BNbC2 (P3m1)

This crystal was modelled from BVC2 (P3m1; itself made from SiC by substitution) by replacing V by Nb.

VASP relaxed the cell in r2SCAN, with PBE PAW potentials (B, C, Nb_sv), a 520 eV cutoff, Gaussian smearing of 0.1 eV. A copy was also relaxed with PBEsol (GPAW) and the machine-learned potential PET-OMat-S.

Computing times, on virtual CPUs of a shared server
Method | k-points | One run
r2SCAN (VASP) | 14×14×4 | not given
r2SCAN (GPAW) | 14×14×4 | 2 min on 8 CPUs
PBEsol (GPAW) | 14×14×4 | 2.5 min on 2 CPUs
PET-OMat-S | n/a | under 1 s on 1 CPU
One run is the wall time to compute the 8-atom cell from scratch, at fixed geometry with those k-points, plus any analysis of its bands, orbitals and charges, which differs between methods.

A machine-learned potential finds that this structure, once disturbed, distorts and gains at least 351 meV per atom. The density of states is a broadened average over interpolated bands, and can be 20% or more from the value at the Fermi level itself. The formation energy's elemental references include diamond-cubic C.

data_BNbC2
_symmetry_space_group_name_H-M 'P3m1'
_symmetry_Int_Tables_number 156
_cell_length_a 3.046
_cell_length_b 3.046
_cell_length_c 10.281
_cell_angle_alpha 90
_cell_angle_beta 90
_cell_angle_gamma 120
loop_
_atom_site_label
_atom_site_fract_x
_atom_site_fract_y
_atom_site_fract_z
B1 0.6667 0.3333 0.4294
B2 0.3333 0.6667 0.2127
C1 0 0 0.751
C2 0.6667 0.3333 0.2533
C3 0.3333 0.6667 0.452
C4 0.3333 0.6667 0.05
Nb1 0 0 0.951
Nb2 0.3333 0.6667 0.6524

At 0 K, PET-OMat-S finds it unstable, with imaginary vibration at the zone centre (down to 250i cm⁻¹). In r2SCAN it is unstable against its elements.

Method | Formation energy (eV/atom) | Volume per atom (Å³) | Density of states at E_F (states/eV per atom)
r2SCAN | 0.525 | 10.33 | 0.46
PBEsol | 0.583 | 10.01 | 0.44
PET-OMat-S | 0.616 | 10.43 | n/a

It has no band gap in r2SCAN, and the states at the Fermi level are mainly Nb d and C p.